Computed properties of Sr3CaPd4Ag4 (Pmm2)

This crystal was derived from CaPdCu (Imma) by replacing Cu by Ag, then replacing 75% of the Ca by Sr in an ordered pattern.

How was it computed?
We optimised the atoms and lattice with plane-wave r2SCAN, keeping the symmetry. For comparison we relaxed it with the hybrid HSE12 and PBEsol.

Computing times, on virtual CPUs of a shared AMD EPYC server
Method | k-points | One run
r2SCAN | 6×6×4 | 2.9 min on 1 CPU
PBEsol | 6×6×4 | 1.8 min on 1 CPU
HSE12 | 6×6×4 | 1.9 min on 8 CPUs
One run is the wall time to compute the 12-atom cell from scratch, at fixed geometry with those k-points, plus any analysis of its bands, orbitals and charges, which differs between methods.

HSE12 tends to make a metal's bands too wide and its moments too large, so a GGA is often nearer to measurement. HSE12 is a refit of the screened hybrid HSE06, with more exact exchange. The density of states is a broadened average over interpolated bands, and can be 20% or more from the value at the Fermi level itself.

Where are the atoms?
The crystal is orthorhombic (Pmm2). Its primitive cell in POSCAR format:
Sr3CaPd4Ag4
1.0
-5.5496 0 0
0 -5.7951 0
0 0 7.9695
Sr Ca Ag Pd
3 1 4 4
Direct
0.5 0.75 0.1267
0 0.75 0.3768
0.5 0.25 0.8691
0 0.25 0.6269
0.7515 0.25 0.2525
0.2484 0.75 0.7482
0.7516 0.75 0.7482
0.2485 0.25 0.2525
0 0.4968 0.9963
0.5 0.0043 0.5033
0 0.0032 0.9963
0.5 0.4957 0.5033

What does the calculation predict?
Property | Method and value
Formation energy (eV/atom) | r2SCAN gives −0.473, PBEsol gives −0.468
Volume per atom (Å³) | r2SCAN gives 21.36, HSE12 gives 21.88, PBEsol gives 20.63
Bulk modulus (GPa) | r2SCAN gives 73, PBEsol gives 79
Density of states within 0.4 eV of E_F (states/eV per atom) | r2SCAN gives 0.33, HSE12 gives 0.25, PBEsol gives 0.33
Shear modulus (GPa) | r2SCAN gives 28, PBEsol gives 32
Debye temperature from elasticity (K) | r2SCAN gives 231, PBEsol gives 247

It has no band gap in r2SCAN. It has none in HSE12 either.

What is known of its stability?
At 0 K, PBEsol finds no imaginary vibration at the zone centre.